Relaxed structures: NiGe

Shear strain was applied to NiGe between [010] and [100]. The strain is the decrease of the right angle between them, in hundredths of a radian. Only the atoms relaxed in the strained cells.

NiGe (Pnma), +0.75% shear strain between [010] and [100], relaxed in r2SCAN (VASP):
{"group": "P2_1/c", "cell": {"a": 3.457, "b": 5.808, "c": 5.293, "beta": 90.43}, "sites": [["Ge", "4e", 0.2499, 0.5864, 0.8091], ["Ni", "4e", 0.25, 0.193, 0.9947]]}

NiGe (Pnma), +0.75% shear strain between [010] and [100], relaxed in PBEsol (VASP):
{"group": "P2_1/c", "cell": {"a": 3.452, "b": 5.728, "c": 5.308, "beta": 90.43}, "sites": [["Ge", "4e", 0.2499, 0.5892, 0.8112], ["Ni", "4e", 0.2501, 0.1892, 0.9928]]}

NiGe (Pnma), +1.5% shear strain between [010] and [100], relaxed in r2SCAN (VASP):
{"group": "P2_1/c", "cell": {"a": 3.457, "b": 5.808, "c": 5.293, "beta": 90.86}, "sites": [["Ge", "4e", 0.2499, 0.5864, 0.8092], ["Ni", "4e", 0.2499, 0.193, 0.9947]]}

NiGe (Pnma), +1.5% shear strain between [010] and [100], relaxed in PBEsol (VASP):
{"group": "P2_1/c", "cell": {"a": 3.452, "b": 5.728, "c": 5.308, "beta": 90.86}, "sites": [["Ge", "4e", 0.2497, 0.5892, 0.8112], ["Ni", "4e", 0.2502, 0.1892, 0.9928]]}

NiGe (Pnma), +2.25% shear strain between [010] and [100], relaxed in r2SCAN (VASP):
{"group": "P2_1/c", "cell": {"a": 3.458, "b": 5.808, "c": 5.293, "beta": 91.29}, "sites": [["Ge", "4e", 0.2498, 0.5863, 0.8092], ["Ni", "4e", 0.2499, 0.1929, 0.9948]]}

NiGe (Pnma), +2.25% shear strain between [010] and [100], relaxed in PBEsol (VASP):
{"group": "P2_1/c", "cell": {"a": 3.452, "b": 5.728, "c": 5.308, "beta": 91.29}, "sites": [["Ge", "4e", 0.2496, 0.5891, 0.8113], ["Ni", "4e", 0.2503, 0.1891, 0.9928]]}
